Relaxed structures: BaAuZn2Si

Films of BaAuZn2Si with (100) faces were cut to different thicknesses. Each has the bulk's composition, and bare surfaces. Indices refer to the conventional cell of the ordered crystal (I4mm). The in-plane lattice was held at the bulk's, and all atoms relaxed.

BaAuZn2Si (I4mm), relaxed in r2SCAN+SOC (our DFT code):
{"group": "I4mm", "cell": {"a": 4.427, "c": 10.873}, "sites": [["Au", "2a", 0, 0, 0.6191], ["Ba", "2a", 0, 0, 0.0007], ["Si", "2a", 0, 0, 0.3799], ["Zn", "4b", 0, 0.5, 0.2582]]}

BaAuZn2Si (I4mm), relaxed in LDA (SIESTA):
{"group": "I4mm", "cell": {"a": 4.322, "c": 10.727}, "sites": [["Au", "2a", 0, 0, 0.6193], ["Ba", "2a", 0, 0, 0.9996], ["Si", "2a", 0, 0, 0.3801], ["Zn", "4b", 0, 0.5, 0.2586]]}

The (100) surface of BaAuZn2Si (I4mm), 4.4 Å film, relaxed in r2SCAN (our DFT code):
10
Lattice="10.9156 0 0 0 4.4265 0 0 0 15.193" pbc="T T F"
Ba 5.509 2.213 6.343
Si 9.655 2.213 6.617
Zn 2.573 0 6.683
Zn 8.558 0 6.694
Au 1.171 2.213 6.678
Au 6.629 0 8.515
Zn 3.1 2.213 8.499
Zn 8.03 2.213 8.51
Si 4.197 0 8.576
Ba 0.051 0 8.85

The (100) surface of BaAuZn2Si (I4mm), 4.4 Å film, relaxed in PBEsol (our DFT code):
10
Lattice="10.747 0 0 0 4.3897 0 0 0 15.193" pbc="T T F"
Ba 5.419 2.195 6.397
Au 1.169 2.195 6.644
Si 9.499 2.195 6.59
Zn 2.556 0 6.67
Zn 8.398 0 6.662
Au 6.543 0 8.549
Zn 3.025 2.195 8.531
Zn 7.93 2.195 8.524
Si 4.126 0 8.603
Ba 0.045 0 8.796

The (100) surface of BaAuZn2Si (I4mm), 4.4 Å film, relaxed in LDA (SIESTA):
10
Lattice="10.7306 0 0 0 4.3215 0 0 0 15.193" pbc="T T F"
Ba 5.223 2.161 6.423
Si 9.584 2.161 6.369
Zn 8.395 0 6.533
Au 1.222 2.161 6.781
Zn 2.577 0 7.024
Zn 7.942 2.161 8.169
Au 6.587 0 8.412
Zn 3.029 2.161 8.66
Si 4.219 0 8.824
Ba 10.588 0 8.77

The (100) surface of BaAuZn2Si (I4mm), 6.6 Å film, relaxed in r2SCAN (our DFT code):
15
Lattice="10.9156 0 0 0 4.4265 0 0 0 17.3861" pbc="T T F"
Ba 5.548 2.213 6.381
Si 9.463 2.213 6.413
Zn 8.449 0 6.533
Au 1.158 2.213 6.558
Zn 2.685 0 6.717
Si 4.293 0 8.693
Au 6.78 0 8.693
Ba 10.904 0 8.693
Zn 2.897 2.213 8.693
Zn 8.377 2.213 8.693
Zn 2.685 0 10.669
Au 1.158 2.213 10.828
Zn 8.449 0 10.853
Ba 5.548 2.213 11.005
Si 9.463 2.213 10.973

The (100) surface of BaAuZn2Si (I4mm), 6.6 Å film, relaxed in PBEsol (our DFT code):
15
Lattice="10.747 0 0 0 4.3897 0 0 0 17.3861" pbc="T T F"
Ba 5.45 2.195 6.416
Si 9.342 2.195 6.427
Zn 8.306 0 6.546
Au 1.14 2.195 6.575
Zn 2.632 0 6.74
Si 4.246 0 8.693
Au 6.692 0 8.693
Ba 10.73 0 8.693
Zn 2.857 2.195 8.693
Zn 8.232 2.195 8.693
Zn 2.632 0 10.646
Zn 8.306 0 10.841
Au 1.14 2.195 10.811
Ba 5.45 2.195 10.97
Si 9.342 2.195 10.959

The (100) surface of BaAuZn2Si (I4mm), 6.6 Å film, relaxed in LDA (SIESTA):
15
Lattice="10.7306 0 0 0 4.3215 0 0 0 17.3861" pbc="T T F"
Si 9.359 2.161 6.442
Ba 5.4 2.161 6.452
Au 1.178 2.161 6.579
Zn 8.277 0 6.674
Zn 2.65 0 6.774
Ba 0.002 0 8.693
Si 4.22 0 8.693
Au 6.644 0 8.693
Zn 2.838 2.161 8.693
Zn 8.203 2.161 8.693
Zn 2.65 0 10.612
Zn 8.277 0 10.712
Au 1.178 2.161 10.807
Ba 5.4 2.161 10.934
Si 9.359 2.161 10.944

The (100) surface of BaAuZn2Si (I4mm), 8.8 Å film, relaxed in r2SCAN (our DFT code):
20
Lattice="10.9156 0 0 0 4.4265 0 0 0 19.5791" pbc="T T F"
Ba 5.493 2.213 6.314
Zn 2.59 0 6.509
Zn 8.436 0 6.466
Au 1.11 2.213 6.521
Si 9.401 2.213 6.605
Si 4.267 0 8.507
Ba 0.041 0 8.714
Au 6.835 0 8.661
Zn 2.898 2.213 8.667
Zn 8.403 2.213 8.907
Zn 2.945 0 10.672
Zn 8.356 0 10.912
Au 1.377 2.213 10.918
Ba 5.499 2.213 10.865
Si 9.725 2.213 11.072
Si 3.943 0 12.974
Au 6.568 0 13.059
Zn 2.978 2.213 13.114
Zn 8.047 2.213 13.07
Ba 0.035 0 13.265

The (100) surface of BaAuZn2Si (I4mm), 8.8 Å film, relaxed in PBEsol (our DFT code):
20
Lattice="10.747 0 0 0 4.3897 0 0 0 19.5791" pbc="T T F"
Ba 5.455 2.195 6.371
Zn 8.289 0 6.49
Zn 2.542 0 6.596
Au 1.074 2.195 6.562
Si 9.269 2.195 6.629
Si 4.231 0 8.52
Ba 0.008 0 8.733
Au 6.742 0 8.678
Zn 2.849 2.195 8.653
Zn 8.251 2.195 8.925
Zn 2.877 0 10.654
Ba 5.382 2.195 10.846
Zn 8.223 0 10.926
Au 1.369 2.195 10.901
Si 9.605 2.195 11.059
Si 3.895 0 12.95
Au 6.447 0 13.017
Zn 7.915 2.195 12.983
Zn 2.915 2.195 13.089
Ba 0.082 0 13.208

The (100) surface of BaAuZn2Si (I4mm), 8.8 Å film, relaxed in r2SCAN+SOC (our DFT code):
20
Lattice="10.8736 0 0 0 4.4267 0 0 0 19.5791" pbc="T T F"
Ba 5.482 2.213 6.322
Zn 2.563 0 6.525
Zn 8.411 0 6.478
Au 1.105 2.213 6.526
Si 9.389 2.213 6.6
Si 4.253 0 8.509
Ba 0.037 0 8.727
Au 6.805 0 8.657
Zn 2.875 2.213 8.667
Zn 8.362 2.213 8.895
Zn 2.925 0 10.684
Zn 8.312 0 10.912
Au 1.368 2.213 10.922
Ba 5.474 2.213 10.852
Si 9.69 2.213 11.07
Si 3.953 0 12.979
Au 6.542 0 13.053
Zn 2.974 2.213 13.101
Zn 8 2.213 13.054
Ba 0.046 0 13.257

The (100) surface of BaAuZn2Si (I4mm), 8.8 Å film, relaxed in LDA (SIESTA):
20
Lattice="10.7306 0 0 0 4.3215 0 0 0 19.5791" pbc="T T F"
Ba 5.524 2.161 6.468
Zn 8.229 0 6.595
Au 1.081 2.161 6.614
Si 9.257 2.161 6.639
Zn 2.536 0 6.798
Si 4.259 0 8.552
Zn 2.832 2.161 8.648
Au 6.745 0 8.737
Ba 10.684 0 8.746
Zn 8.218 2.161 8.947
Zn 2.852 0 10.632
Au 1.379 2.161 10.842
Ba 5.319 2.161 10.833
Zn 8.197 0 10.931
Si 9.624 2.161 11.027
Zn 7.902 2.161 12.781
Si 3.892 0 12.94
Au 6.447 0 12.965
Zn 2.864 2.161 12.984
Ba 0.159 0 13.111
